Crystal record: Cd2SnGeAs4 (Aem2)

This crystal was derived from CdSiAs2 (I-42d) by replacing 50% of the Si by Ge in an ordered pattern, then replacing Si by Sn, then rearranging the Ge and Cd atoms into a pattern of space group Aem2.

Method
The geometry is from r2SCAN (VASP, 500 eV cutoff) under symmetry constraints. Values from PBEsol (VASP) and the machine-learned potential PET-OMat-S follow a separate relaxation.

Computing times, on virtual CPUs of a shared Intel Xeon server
Method | k-points | One run
r2SCAN (VASP) | 5×5×4 | 3.1 min on 12 CPUs
PBEsol (VASP) | 5×5×4 | 3 min on 6 CPUs
HSE06 (VASP) | 3×3×2 | 11 min on 16 CPUs
PET-OMat-S | n/a | under 1 s on 1 CPU
One run is the wall time to compute the 16-atom cell from scratch, at fixed geometry with those k-points, plus any analysis of its bands, orbitals and charges, which differs between methods.

Structure
The crystal is orthorhombic (Aem2). Its primitive cell in fractional coordinates:
a, b, c = 7.326, 7.326, 8.534 Å; α, β, γ = 90°, 90°, 71.02°
Ge 0.0106 0.5106 0.25
Ge 0.5106 0.0106 0.25
Cd 0.4913 0.9913 0.75
Cd 0.9913 0.4913 0.75
Cd 0.9994 0.9994 0.0014
Cd 0.4994 0.4994 0.4986
Sn 0.5011 0.5011 0.0106
Sn 0.0011 0.0011 0.4894
As 0.1184 0.622 0.4895
As 0.6184 0.122 0.0105
As 0.6414 0.6414 0.2545
As 0.1159 0.1159 0.7433
As 0.1414 0.1414 0.2455
As 0.6159 0.6159 0.7567
As 0.122 0.6184 0.0105
As 0.622 0.1184 0.4895

Cd has 4 As at 2.60 to 2.70 Å; Sn has 4 As at 2.56 to 2.67 Å; Ge has 4 As at 2.43 to 2.56 Å.

Stability
At 0 K, PET-OMat-S finds no imaginary vibration at the zone centre. In r2SCAN another ordering, of space group C2, lies 38 meV/atom lower.

Properties
Method | Formation energy (eV/atom) | Volume per atom (Å³) | Bulk modulus (GPa)
r2SCAN | −0.137 | 27.07 | n/a
PBEsol | −0.033 | 26.72 | n/a
PET-OMat-S | −0.070 | 28.20 | 46

It has no band gap in r2SCAN.